Computed properties of La3YSc2O9 (P3m1)

This crystal was derived from La3YLu2O9 (P3m1; itself made from La2O3 by substitution) by replacing Lu by Sc.

The geometry is from HSE06 (VASP, 520 eV cutoff) under symmetry constraints. Values from r2SCAN (VASP) and the machine-learned potential MACE-MPA-0 follow a separate relaxation.

Computing times, on virtual CPUs of a shared AMD EPYC server
Method | k-points | One run
HSE06 (VASP) | 4×4×1 | 10 min on 16 CPUs
r2SCAN (VASP) | 8×8×2 | 3.5 min on 16 CPUs
HSEsol (VASP) | 4×4×1 | 7.4 min on 12 CPUs
MACE-MPA-0 | n/a | 1 s on 1 CPU
One run is the wall time to compute the 15-atom cell from scratch, at fixed geometry with those k-points, plus any analysis of its bands, orbitals and charges, which differs between methods. Semilocal runs correct the energies, forces and stresses of HSE06 (VASP) for a coarse k-mesh, and a single run's time leaves them out.

A machine-learned potential finds that this structure, once disturbed, distorts and gains at least 35 meV per atom. The HSE06 k-mesh is coarse, which can put its gap about 0.05 eV off.

Property | Method and value
Band gap (eV) | HSE06 gives 5.05, r2SCAN gives 3.82
Formation energy (eV/atom) | HSE06 gives −3.531, r2SCAN gives −3.683, MACE-MPA-0 gives −3.515
Volume per atom (Å³) | HSE06 gives 14.11, r2SCAN gives 14.18, MACE-MPA-0 gives 14.40
Harmonic-mean electron mass (m_e) | HSE06 gives 1.278, r2SCAN gives 1.495

In HSE06 the gap is nearly direct. PBEsol in the program GPAW has no result, as it didn't converge within the allowed steps.

At 0 K, MACE-MPA-0 finds it unstable against strain.

Trigonal, P3m1 (No. 156), with a = 3.729 Å, c = 17.570 Å
O 1c (2/3, 1/3, 0.1156), 1b (1/3, 2/3, 0.2100), 1a (0, 0, 0.0075), 1c (2/3, 1/3, 0.4412), 1b (1/3, 2/3, 0.5450), 1a (0, 0, 0.3128), 1c (2/3, 1/3, 0.8111), 1b (1/3, 2/3, 0.9081), 1a (0, 0, 0.6814)
Y 1b (1/3, 2/3, 0.0773)
La 1c (2/3, 1/3, 0.5798), 1b (1/3, 2/3, 0.3917), 1b (1/3, 2/3, 0.7625)
Sc 1c (2/3, 1/3, 0.2293), 1c (2/3, 1/3, 0.9266)